Relaxed structures: LaIr4Ge6

Films of LaIr4Ge6 with (001) faces were cut to different thicknesses. Each has the bulk's composition, and bare surfaces. Indices refer to the conventional cell of the ordered crystal (I-42m). The in-plane lattice was held at the bulk's, and all atoms relaxed.

LaIr4Ge6 (I-42m), relaxed in PBEsol:
{"group": "I-42m", "cell": {"a": 6.653, "c": 8.922}, "sites": [["Ge", "4c", 0, 0.5, 0], ["Ge", "8i", 0.1705, 0.1705, 0.6947], ["Ir", "8i", 0.181, 0.181, 0.4129], ["La", "2a", 0, 0, 0]]}

LaIr4Ge6 (I-42m), relaxed in r2SCAN+SOC:
{"group": "I-42m", "cell": {"a": 6.689, "c": 8.94}, "sites": [["Ge", "4c", 0, 0.5, 0], ["Ge", "8i", 0.1699, 0.1699, 0.6933], ["Ir", "8i", 0.1818, 0.1818, 0.4119], ["La", "2a", 0, 0, 0]]}

The (001) surface of LaIr4Ge6 (I-42m), 4.5 Å film, relaxed in r2SCAN:
11
Lattice="6.69 0 0 0 6.69 0 0 0 16.4738" pbc="T T F"
Ge 5.705 0.985 6.333
Ge 0.985 5.705 6.333
Ir 1.243 1.243 7.667
Ir 5.447 5.447 7.667
Ge 3.345 0 8.237
Ge 0 3.345 8.237
La 3.345 3.345 8.237
Ir 5.447 1.243 8.806
Ir 1.243 5.447 8.806
Ge 0.985 0.985 10.14
Ge 5.705 5.705 10.14

The (001) surface of LaIr4Ge6 (I-42m), 4.5 Å film, relaxed in PBEsol:
11
Lattice="6.6528 0 0 0 6.6528 0 0 0 16.4738" pbc="T T F"
Ge 5.661 0.991 6.335
Ge 0.991 5.661 6.335
Ir 1.236 1.236 7.659
Ir 5.417 5.417 7.659
Ge 3.326 0 8.237
Ge 0 3.326 8.237
La 3.326 3.326 8.237
Ir 5.417 1.236 8.815
Ir 1.236 5.417 8.815
Ge 0.991 0.991 10.139
Ge 5.661 5.661 10.139

The (001) surface of LaIr4Ge6 (I-42m), 4.5 Å film, relaxed in r2SCAN+SOC:
11
Lattice="6.6887 0 0 0 6.6887 0 0 0 16.4738" pbc="T T F"
Ge 5.705 0.984 6.329
Ge 0.984 5.705 6.329
Ir 1.24 1.24 7.666
Ir 5.449 5.449 7.666
Ge 3.344 0 8.237
Ge 0 3.344 8.237
La 3.344 3.344 8.237
Ir 5.449 1.24 8.808
Ir 1.24 5.449 8.808
Ge 0.984 0.984 10.145
Ge 5.705 5.705 10.145

The (001) surface of LaIr4Ge6 (I-42m), 8.9 Å film, relaxed in r2SCAN:
22
Lattice="6.69 0 0 0 6.69 0 0 0 20.9348" pbc="T T F"
Ge 5.683 1.007 6.313
Ge 1.007 5.683 6.313
Ir 1.13 1.13 7.663
Ir 5.56 5.56 7.663
La 3.345 3.345 7.906
Ge 3.345 0 8.034
Ge 0 3.345 8.034
Ir 5.353 1.337 8.929
Ir 1.337 5.353 8.929
Ge 1.003 1.003 10.07
Ge 5.687 5.687 10.07
Ge 4.348 2.342 10.865
Ge 2.342 4.348 10.865
Ir 2.008 2.008 12.006
Ir 4.682 4.682 12.006
Ge 3.345 0 12.901
Ge 0 3.345 12.901
La 0 0 13.029
Ir 4.475 2.215 13.272
Ir 2.215 4.475 13.272
Ge 2.338 2.338 14.622
Ge 4.352 4.352 14.622

The (001) surface of LaIr4Ge6 (I-42m), 8.9 Å film, relaxed in PBEsol:
22
Lattice="6.6528 0 0 0 6.6528 0 0 0 20.9348" pbc="T T F"
Ge 5.631 1.022 6.304
Ge 1.022 5.631 6.304
Ir 1.12 1.12 7.65
Ir 5.533 5.533 7.65
Ge 3.326 0 8.013
Ge 0 3.326 8.013
La 3.326 3.326 7.989
Ir 5.331 1.321 8.93
Ir 1.321 5.331 8.93
Ge 1.015 1.015 10.06
Ge 5.638 5.638 10.06
Ge 4.341 2.311 10.874
Ge 2.311 4.341 10.874
Ir 2.005 2.005 12.005
Ir 4.648 4.648 12.005
La 0 0 12.946
Ge 3.326 0 12.922
Ge 0 3.326 12.922
Ir 4.446 2.207 13.285
Ir 2.207 4.446 13.285
Ge 2.305 2.305 14.631
Ge 4.348 4.348 14.631

The (001) surface of LaIr4Ge6 (I-42m), 8.9 Å film, relaxed in r2SCAN+SOC:
22
Lattice="6.6887 0 0 0 6.6887 0 0 0 20.9348" pbc="T T F"
Ge 5.681 1.007 6.307
Ge 1.007 5.681 6.307
Ir 1.126 1.126 7.663
Ir 5.562 5.562 7.663
La 3.344 3.344 7.891
Ge 3.344 0 8.04
Ge 0 3.344 8.04
Ir 5.354 1.335 8.93
Ir 1.335 5.354 8.93
Ge 1.001 1.001 10.075
Ge 5.688 5.688 10.075
Ge 4.345 2.343 10.86
Ge 2.343 4.345 10.86
Ir 2.01 2.01 12.005
Ir 4.679 4.679 12.005
Ge 3.344 0 12.895
Ge 0 3.344 12.895
La 0 0 13.044
Ir 4.471 2.218 13.272
Ir 2.218 4.471 13.272
Ge 2.337 2.337 14.628
Ge 4.352 4.352 14.628

The (001) surface of LaIr4Ge6 (I-42m), 13.4 Å film, relaxed in r2SCAN:
33
Lattice="6.69 0 0 0 6.69 0 0 0 25.3958" pbc="T T F"
Ge 5.639 1.051 6.241
Ge 1.051 5.639 6.241
Ir 1.102 1.102 7.579
Ir 5.588 5.588 7.579
La 3.345 3.345 7.655
Ge 3.345 0 7.992
Ge 0 3.345 7.992
Ir 5.378 1.312 8.948
Ir 1.312 5.378 8.948
Ge 1.091 1.091 9.974
Ge 5.599 5.599 9.974
Ge 4.394 2.296 10.849
Ge 2.296 4.394 10.849
Ir 2.115 2.115 11.971
Ir 4.575 4.575 11.971
La 0 0 12.698
Ge 3.345 0 12.698
Ge 0 3.345 12.698
Ir 4.575 2.115 13.425
Ir 2.115 4.575 13.425
Ge 2.296 2.296 14.547
Ge 4.394 4.394 14.547
Ge 5.599 1.091 15.422
Ge 1.091 5.599 15.422
Ir 1.312 1.312 16.448
Ir 5.378 5.378 16.448
Ge 3.345 0 17.404
Ge 0 3.345 17.404
La 3.345 3.345 17.74
Ir 5.588 1.102 17.817
Ir 1.102 5.588 17.817
Ge 1.051 1.051 19.155
Ge 5.639 5.639 19.155

The (001) surface of LaIr4Ge6 (I-42m), 13.4 Å film, relaxed in PBEsol:
33
Lattice="6.6528 0 0 0 6.6528 0 0 0 25.3958" pbc="T T F"
Ge 5.6 1.053 6.245
Ge 1.053 5.6 6.245
Ir 1.103 1.103 7.579
Ir 5.55 5.55 7.579
Ge 3.326 0 7.951
Ge 0 3.326 7.951
La 3.326 3.326 7.955
Ir 5.367 1.286 8.947
Ir 1.286 5.367 8.947
Ge 1.095 1.095 9.979
Ge 5.558 5.558 9.979
Ge 4.409 2.244 10.882
Ge 2.244 4.409 10.882
Ir 2.11 2.11 11.959
Ir 4.543 4.543 11.959
La 0 0 12.698
Ge 3.326 0 12.698
Ge 0 3.326 12.698
Ir 4.543 2.11 13.437
Ir 2.11 4.543 13.437
Ge 2.244 2.244 14.514
Ge 4.409 4.409 14.514
Ge 5.558 1.095 15.416
Ge 1.095 5.558 15.416
Ir 1.286 1.286 16.449
Ir 5.367 5.367 16.449
Ge 3.326 0 17.445
Ge 0 3.326 17.445
La 3.326 3.326 17.441
Ir 5.55 1.103 17.817
Ir 1.103 5.55 17.817
Ge 1.053 1.053 19.15
Ge 5.6 5.6 19.15

The (001) surface of LaIr4Ge6 (I-42m), 13.4 Å film, relaxed in r2SCAN+SOC:
33
Lattice="6.6887 0 0 0 6.6887 0 0 0 25.3958" pbc="T T F"
Ge 5.638 1.05 6.246
Ge 1.05 5.638 6.246
Ir 1.104 1.104 7.58
Ir 5.584 5.584 7.58
La 3.344 3.344 7.688
Ge 3.344 0 7.991
Ge 0 3.344 7.991
Ir 5.382 1.307 8.95
Ir 1.307 5.382 8.95
Ge 1.091 1.091 9.976
Ge 5.597 5.597 9.976
Ge 4.396 2.293 10.852
Ge 2.293 4.396 10.852
Ir 2.115 2.115 11.969
Ir 4.573 4.573 11.969
La 0 0 12.698
Ge 3.344 0 12.698
Ge 0 3.344 12.698
Ir 4.573 2.115 13.426
Ir 2.115 4.573 13.426
Ge 2.293 2.293 14.544
Ge 4.396 4.396 14.544
Ge 5.597 1.091 15.419
Ge 1.091 5.597 15.419
Ir 1.307 1.307 16.446
Ir 5.382 5.382 16.446
Ge 3.344 0 17.405
Ge 0 3.344 17.405
La 3.344 3.344 17.708
Ir 5.584 1.104 17.815
Ir 1.104 5.584 17.815
Ge 1.05 1.05 19.15
Ge 5.638 5.638 19.15
